Relaxed structures: Ba2ErPO6

A uniaxial stress strained Ba2ErPO6 along [110]. Positive strain is tensile. The atoms and the rest of the lattice relaxed, so that the only stress is the imposed one.

Ba2ErPO6 (Fm-3m), spin-polarized, relaxed in OFR2 (VASP):
{"group": "Fm-3m", "cell": {"a": 7.98}, "sites": [["Ba", "8c", 0.25, 0.25, 0.25], ["Er", "4a", 0, 0, 0], ["O", "24e", 0, 0, 0.2797], ["P", "4b", 0, 0, 0.5]]}

Ba2ErPO6 (Fm-3m), +1.6% uniaxial strain along [110], spin-polarized, relaxed in PBEsol (our DFT code):
{"group": "Immm", "cell": {"a": 5.614, "b": 5.722, "c": 7.926}, "sites": [["Ba", "4j", 0, 0.5, 0.2493], ["Er", "2a", 0, 0, 0], ["O", "4i", 0, 0, 0.2799], ["O", "8n", 0.2214, 0.2173, 0.5], ["P", "2c", 0, 0, 0.5]]}

Ba2ErPO6 (Fm-3m), +1.6% uniaxial strain along [110], spin-polarized, relaxed in OFR2 (VASP):
{"group": "Immm", "cell": {"a": 5.622, "b": 5.733, "c": 7.941}, "sites": [["Ba", "4j", 0, 0.5, 0.2489], ["Er", "2a", 0, 0, 0], ["O", "4i", 0, 0, 0.2795], ["O", "8n", 0.2212, 0.2192, 0.5], ["P", "2c", 0, 0, 0.5]]}

Ba2ErPO6 (Fm-3m), +1.6% uniaxial strain along [110], spin-polarized, relaxed in r2SCAN (VASP):
{"group": "Immm", "cell": {"a": 5.645, "b": 5.744, "c": 7.967}, "sites": [["Ba", "4j", 0, 0.5, 0.2494], ["Er", "2a", 0, 0, 0], ["O", "4i", 0, 0, 0.2811], ["O", "8n", 0.2203, 0.2172, 0.5], ["P", "2c", 0, 0, 0.5]]}
